Relaxed structures: SiO2

In SiO2, every O atom was replaced by S or Se. Each began in the structure of SiO2, and the atoms and the lattice relaxed within its symmetry.

SiS2 (C2), relaxed in PBEsol (VASP):
{"group": "C2", "cell": {"a": 8.217, "b": 9.44, "c": 8.069, "beta": 100.75}, "sites": [["S", "2a", 0, 0.9058, 0], ["S", "2b", 0, 0.4783, 0.5], ["S", "4c", 0.1258, 0.8119, 0.3578], ["S", "4c", 0.1603, 0.2002, 0.2318], ["S", "4c", 0.2162, 0.042, 0.7057], ["Si", "4c", 0.0268, 0.0054, 0.2426], ["Si", "4c", 0.1995, 0.3644, 0.4232]]}

SiSe2 (C2), unstable to distortion according to a learned potential, relaxed in PBEsol (VASP):
{"group": "C2", "cell": {"a": 8.706, "b": 10.078, "c": 8.538, "beta": 100.28}, "sites": [["Se", "2a", 0, 0.9055, 0], ["Se", "2b", 0, 0.4819, 0.5], ["Se", "4c", 0.125, 0.8072, 0.3519], ["Se", "4c", 0.1635, 0.202, 0.2269], ["Se", "4c", 0.2162, 0.0442, 0.6999], ["Si", "4c", 0.0299, 0.007, 0.2458], ["Si", "4c", 0.2005, 0.3619, 0.4263]]}
